Relaxed structures: BaTiO3

In strained BaTiO3, one Ba atom in 6 was replaced by Na or Cs. All runs used one cell of 30 atoms, in which the atoms and the lattice normal to the strained plane relaxed.

BaTiO3 (Amm2), under +1% of biaxial strain in the (001) plane, relaxed in LDA (Quantum ESPRESSO):
{"group": "Amm2", "cell": {"a": 3.974, "b": 5.661, "c": 5.585}, "sites": [["Ba", "2a", 0, 0, 0.0018], ["O", "2a", 0, 0, 0.4906], ["O", "4e", 0.5, 0.2462, 0.7373], ["Ti", "2b", 0.5, 0, 0.5131]]}

Na substituting for Ba in BaTiO3 (Amm2), under +1% of biaxial strain in the (001) plane, 1 in 6, relaxed in LDA (Quantum ESPRESSO):
30
Lattice="3.9739 -5.6613 -0.0627 -3.9739 -5.6613 -0.0627 0 -2.9274 -8.328" pbc="T T T"
Ti -1.997 -11.356 -8.377
Ti 1.997 -11.356 -8.377
Na 0 -14.053 -8.339
O -1.987 -10.036 -7.092
O 1.987 -10.036 -7.092
O -1.991 -7.172 -7.047
O 1.991 -7.172 -7.047
Ba 0 -11.381 -5.669
O 0 -8.576 -5.683
Ti -2.006 -8.512 -5.615
Ti 2.006 -8.512 -5.615
Ba 0 -5.7 -5.591
O 0 -2.916 -5.634
O -1.998 -7.186 -4.308
O 1.998 -7.186 -4.308
O -1.986 -4.315 -4.248
O 1.986 -4.315 -4.248
O 0 -11.375 -2.936
Ba 0 -8.52 -2.864
O 0 -5.708 -2.86
Ba 0 -2.842 -2.792
Ti -2.015 -5.645 -2.741
Ti 2.015 -5.645 -2.741
O -1.971 -7.13 -1.526
O 1.971 -7.13 -1.526
O -1.992 -4.31 -1.492
O 1.992 -4.31 -1.492
O 0 -8.5 -0.129
Ba 0 -5.647 -0.066
O 0 -2.879 -0.074

Cs substituting for Ba in BaTiO3 (Amm2), under +1% of biaxial strain in the (001) plane, 1 in 6, relaxed in LDA (Quantum ESPRESSO):
30
Lattice="3.9739 -5.6613 -0.0749 -3.9739 -5.6613 -0.0749 0 -2.9488 -8.4796" pbc="T T T"
Cs 0 -14.252 -8.625
Ti -1.988 -11.375 -8.518
Ti 1.988 -11.375 -8.518
Ba 0 -8.588 -8.544
O -1.941 -10.088 -7.224
O 1.941 -10.088 -7.224
O -1.94 -7.162 -7.152
O 1.94 -7.162 -7.152
Ba 0 -11.395 -5.778
O 0 -8.594 -5.774
Ti -1.986 -8.505 -5.672
Ti 1.986 -8.505 -5.672
Ba 0 -5.7 -5.702
O 0 -2.912 -5.631
O -1.984 -9.984 -4.42
O 1.984 -9.984 -4.42
O -1.965 -7.194 -4.395
O 1.965 -7.194 -4.395
O 0 -11.378 -3.074
O 0 -5.718 -2.965
Ba 0 -8.533 -2.909
Ti -1.983 -5.643 -2.819
Ti 1.983 -5.643 -2.819
Ba 0 -2.832 -2.833
O -1.947 -7.129 -1.587
O 1.947 -7.129 -1.587
O -1.934 -4.302 -1.587
O 1.934 -4.302 -1.587
O 0 -8.465 -0.16
O 0 -2.879 -0.081
